Relaxed structures: BaO

One point defect at a time was put into BaO: O vacancy; Ba interstitial. The perfect cell has 36 atoms. Its lattice was held, and the atoms relaxed.

A neutral O vacancy in BaO (P63/mmc), 36-atom cell, relaxed in r2SCAN:
{"group": "R-3m", "cell": {"a": 11.36, "c": 19.85}, "sites": [["Ba", "18h", 0.1041, 0.5521, 0.7528], ["Ba", "18h", 0.1107, 0.2214, 0.4162], ["Ba", "18h", 0.1108, 0.5554, 0.4163], ["O", "3b", 0, 0, 0.5], ["O", "6c", 0, 0, 0.1651], ["O", "6c", 0, 0, 0.3336], ["O", "18f", 0, 0.3343, 0], ["O", "18g", 0, 0.3351, 0.5]]}

A neutral O vacancy in BaO (P63/mmc), 36-atom cell, relaxed in PBE:
{"group": "R-3m", "cell": {"a": 11.438, "c": 19.925}, "sites": [["Ba", "18h", 0.1037, 0.5519, 0.7529], ["Ba", "18h", 0.1106, 0.2212, 0.4161], ["Ba", "18h", 0.1107, 0.5553, 0.4164], ["O", "3b", 0, 0, 0.5], ["O", "6c", 0, 0, 0.1646], ["O", "6c", 0, 0, 0.3334], ["O", "18f", 0, 0.3344, 0], ["O", "18g", 0, 0.3353, 0.5]]}

A neutral O vacancy in BaO (P63/mmc), 36-atom cell, relaxed in r2SCAN+D3(BJ)-ATM:
{"group": "R-3m", "cell": {"a": 11.322, "c": 19.795}, "sites": [["Ba", "18h", 0.1045, 0.5522, 0.7526], ["Ba", "18h", 0.1107, 0.2215, 0.4163], ["Ba", "18h", 0.1109, 0.5555, 0.4164], ["O", "3b", 0, 0, 0.5], ["O", "6c", 0, 0, 0.165], ["O", "6c", 0, 0, 0.3336], ["O", "18f", 0, 0.3341, 0], ["O", "18g", 0, 0.3351, 0.5]]}
